Relaxed structures: ZrVSe4

In ZrVSe4, every Zr atom was replaced by Mo, Sn or Hf. Each began in the structure of ZrVSe4, and the atoms and the lattice relaxed within its symmetry.

MoVSe4 (Pc), spin-polarized, relaxed in PBEsol (GPAW):
{"group": "Pc", "cell": {"a": 6.11, "b": 6.132, "c": 6.403, "beta": 99.82}, "sites": [["Mo", "2a", 0.2806, 0.1972, 0.7024], ["Se", "2a", 0.0777, 0.0974, 0.3454], ["Se", "2a", 0.4434, 0.4841, 0.9904], ["Se", "2a", 0.5619, 0.0113, 0.0103], ["Se", "2a", 0.921, 0.4091, 0.6529], ["V", "2a", 0.7155, 0.305, 0.2986]]}

MoVSe4 (Pc), held on the lattice of ZrVSe4, spin-polarized, relaxed in PBEsol (GPAW):
{"group": "Pc", "cell": {"a": 6.235, "b": 6.324, "c": 6.544, "beta": 99.39}, "sites": [["Mo", "2a", 0.2776, 0.1969, 0.7038], ["Se", "2a", 0.076, 0.0852, 0.3575], ["Se", "2a", 0.4487, 0.486, 0.9888], ["Se", "2a", 0.5522, 0.0113, 0.0098], ["Se", "2a", 0.927, 0.4176, 0.6417], ["V", "2a", 0.7186, 0.3069, 0.2984]]}
